Relaxed structures: PdNi2Ge2Si

One point defect at a time was put into PdNi2Ge2Si: Ge vacancy (next to 4 Ni, 4 Pd and 1 Si); Pd vacancy. The perfect cell has 24 atoms. Its lattice was held, and the atoms relaxed.

A neutral Ge vacancy (next to 4 Ni, 4 Pd and 1 Si) in PdNi2Ge2Si (P4mm), 24-atom cell, relaxed in r2SCAN (VASP):
{"group": "I4mm", "cell": {"a": 7.698, "c": 11.288}, "sites": [["Ge", "2a", 0, 0, 0.856], ["Ge", "4b", 0, 0.5, 0.338], ["Ge", "8c", 0.2241, 0.2241, 0.1232], ["Ni", "8d", 0, 0.2437, 0.5224], ["Ni", "8d", 0, 0.2586, 0.9791], ["Pd", "8c", 0.2153, 0.2153, 0.3401], ["Si", "2a", 0, 0, 0.3793], ["Si", "2a", 0, 0, 0.6398], ["Si", "4b", 0, 0.5, 0.1202]]}

A neutral Ge vacancy (next to 4 Ni, 4 Pd and 1 Si) in PdNi2Ge2Si (P4mm), 24-atom cell, relaxed in PBEsol (VASP):
{"group": "I4mm", "cell": {"a": 7.644, "c": 11.306}, "sites": [["Ge", "2a", 0, 0, 0.8541], ["Ge", "4b", 0, 0.5, 0.3383], ["Ge", "8c", 0.2242, 0.2242, 0.1254], ["Ni", "8d", 0, 0.2441, 0.5199], ["Ni", "8d", 0, 0.2572, 0.9804], ["Pd", "8c", 0.2181, 0.2181, 0.3404], ["Si", "2a", 0, 0, 0.3755], ["Si", "2a", 0, 0, 0.6391], ["Si", "4b", 0, 0.5, 0.1205]]}

A neutral Pd vacancy in PdNi2Ge2Si (P4mm), 24-atom cell, relaxed in r2SCAN (VASP):
{"group": "I4mm", "cell": {"a": 7.698, "c": 11.288}, "sites": [["Ge", "2a", 0, 0, 0.404], ["Ge", "2a", 0, 0, 0.889], ["Ge", "4b", 0, 0.5, 0.3867], ["Ge", "8c", 0.2456, 0.2456, 0.103], ["Ni", "8d", 0, 0.2446, 0.7578], ["Ni", "8d", 0, 0.2495, 0.264], ["Pd", "2a", 0, 0, 0.104], ["Pd", "4b", 0, 0.5, 0.102], ["Si", "8c", 0.2484, 0.2484, 0.3807]]}

A neutral Pd vacancy in PdNi2Ge2Si (P4mm), 24-atom cell, relaxed in PBEsol (VASP):
{"group": "I4mm", "cell": {"a": 7.644, "c": 11.306}, "sites": [["Ge", "2a", 0, 0, 0.4079], ["Ge", "2a", 0, 0, 0.8903], ["Ge", "4b", 0, 0.5, 0.388], ["Ge", "8c", 0.2462, 0.2462, 0.1025], ["Ni", "8d", 0, 0.2449, 0.757], ["Ni", "8d", 0, 0.2488, 0.2633], ["Pd", "2a", 0, 0, 0.1038], ["Pd", "4b", 0, 0.5, 0.102], ["Si", "8c", 0.2486, 0.2486, 0.3808]]}
